Computed properties of TaTi3O8 (C222)

This crystal was modelled from NbTi3O8 (C222; itself made from TiO2 by substitution) by replacing Nb by Ta.

The geometry is from PBE (Quantum ESPRESSO, 50 Ry cutoff) under symmetry constraints. Values from the machine-learned potential SevenNet-0 follow a separate relaxation.

Computing times, on virtual CPUs of a shared server
Method | k-points | One run
PBE (Quantum ESPRESSO) | 6×6×6 | 2.4 min on 16 CPUs
SevenNet-0 | n/a | under 1 s on 1 CPU
One run is the wall time to compute the 12-atom cell from scratch, at fixed geometry with those k-points, plus any analysis of its bands, orbitals and charges, which differs between methods.

The density of states is a broadened average over interpolated bands, and can be 20% or more from the value at the Fermi level itself. The orbitals' densities at the program's own Fermi level add up to more than the PBE density of states. Two such values in three are over 10% too low, and some by half. PBE often misses the gap of magnetic compounds like this one. The spins were started parallel, and another order may lie lower.

Property | PBE | SevenNet-0
Formation energy (eV/atom) | −2.980 | n/a
Spin moment per atom (μB) | 0.04 | n/a
Volume per atom (Å³) | 12.13 | 12.19
Bulk modulus (GPa) | n/a | 157
Density of states within 0.4 eV of E_F (states/eV per atom) | 0.37 | n/a

It has no band gap in PBE, and the states at the Fermi level are mainly Ti d.

At 0 K, SevenNet-0 finds no imaginary vibration in a supercell of 24 atoms.

The crystal is orthorhombic (C222). Its primitive cell in extended XYZ format, in Å:
12
Lattice="-2.8961 -4.7634 0 5.5747 -0.0097 0 0 0 5.4752" pbc="T T T"
O 2.364 -3.383 4.112
O 3.824 -0.992 0
O 0.315 -1.391 4.112
O -1.146 -3.781 0
O 1.023 -0.993 1.363
O -0.42 -3.374 2.738
O 1.656 -3.78 1.363
O 3.098 -1.4 2.738
Ti 0 0 0
Ti -1.448 -2.382 4.152
Ti 2.787 -0.005 1.323
Ta 1.339 -2.387 2.738